Relaxed structures: Nb5Mo

In Nb5Mo, one Nb atom in 20 (site 1 of 3) was replaced by Ti or Mn. All runs used one cell of 24 atoms, in which the atoms and the lattice relaxed.

Nb5Mo (P4/mmm), relaxed in r2SCAN+rVV10:
{"group": "P4/mmm", "cell": {"a": 3.252, "c": 9.867}, "sites": [["Mo", "1d", 0.5, 0.5, 0.5], ["Nb", "1a", 0, 0, 0], ["Nb", "2g", 0, 0, 0.3405], ["Nb", "2h", 0.5, 0.5, 0.1671]]}

Ti substituting for Nb (site 1 of 3) in Nb5Mo (P4/mmm), 1 in 20, relaxed in r2SCAN:
{"group": "I4/mmm", "cell": {"a": 6.51, "c": 19.816}, "sites": [["Mo", "8f", 0.25, 0.25, 0.25], ["Nb", "2b", 0, 0, 0.5], ["Nb", "4c", 0, 0.5, 0], ["Nb", "4e", 0, 0, 0.1688], ["Nb", "4e", 0, 0, 0.3287], ["Nb", "8g", 0, 0.5, 0.1704], ["Nb", "16m", 0.2492, 0.2492, 0.4163], ["Ti", "2a", 0, 0, 0]]}

Ti substituting for Nb (site 1 of 3) in Nb5Mo (P4/mmm), 1 in 20, relaxed in PBEsol:
{"group": "I4/mmm", "cell": {"a": 6.458, "c": 19.597}, "sites": [["Mo", "8f", 0.25, 0.25, 0.25], ["Nb", "2b", 0, 0, 0.5], ["Nb", "4c", 0, 0.5, 0], ["Nb", "4e", 0, 0, 0.1687], ["Nb", "4e", 0, 0, 0.3295], ["Nb", "8g", 0, 0.5, 0.17], ["Nb", "16m", 0.2495, 0.2495, 0.4162], ["Ti", "2a", 0, 0, 0]]}

Ti substituting for Nb (site 1 of 3) in Nb5Mo (P4/mmm), 1 in 20, relaxed in r2SCAN+rVV10:
{"group": "I4/mmm", "cell": {"a": 6.494, "c": 19.755}, "sites": [["Mo", "8f", 0.25, 0.25, 0.25], ["Nb", "2b", 0, 0, 0.5], ["Nb", "4c", 0, 0.5, 0], ["Nb", "4e", 0, 0, 0.1687], ["Nb", "4e", 0, 0, 0.3289], ["Nb", "8g", 0, 0.5, 0.1704], ["Nb", "16m", 0.2493, 0.2493, 0.4163], ["Ti", "2a", 0, 0, 0]]}

Mn substituting for Nb (site 1 of 3) in Nb5Mo (P4/mmm), 1 in 20, relaxed in r2SCAN:
{"group": "I4/mmm", "cell": {"a": 6.483, "c": 19.674}, "sites": [["Mn", "2a", 0, 0, 0], ["Mo", "8f", 0.25, 0.25, 0.25], ["Nb", "2b", 0, 0, 0.5], ["Nb", "4c", 0, 0.5, 0], ["Nb", "4e", 0, 0, 0.1697], ["Nb", "4e", 0, 0, 0.3307], ["Nb", "8g", 0, 0.5, 0.1699], ["Nb", "16m", 0.2446, 0.2446, 0.0812]]}

Mn substituting for Nb (site 1 of 3) in Nb5Mo (P4/mmm), 1 in 20, relaxed in PBEsol:
{"group": "I4/mmm", "cell": {"a": 6.435, "c": 19.449}, "sites": [["Mn", "2a", 0, 0, 0], ["Mo", "8f", 0.25, 0.25, 0.25], ["Nb", "2b", 0, 0, 0.5], ["Nb", "4c", 0, 0.5, 0], ["Nb", "4e", 0, 0, 0.1689], ["Nb", "4e", 0, 0, 0.3309], ["Nb", "8g", 0, 0.5, 0.1695], ["Nb", "16m", 0.2452, 0.2452, 0.0816]]}

Mn substituting for Nb (site 1 of 3) in Nb5Mo (P4/mmm), 1 in 20, relaxed in r2SCAN+rVV10:
{"group": "I4/mmm", "cell": {"a": 6.467, "c": 19.614}, "sites": [["Mn", "2a", 0, 0, 0], ["Mo", "8f", 0.25, 0.25, 0.25], ["Nb", "2b", 0, 0, 0.5], ["Nb", "4c", 0, 0.5, 0], ["Nb", "4e", 0, 0, 0.1696], ["Nb", "4e", 0, 0, 0.3308], ["Nb", "8g", 0, 0.5, 0.1699], ["Nb", "16m", 0.2447, 0.2447, 0.0813]]}
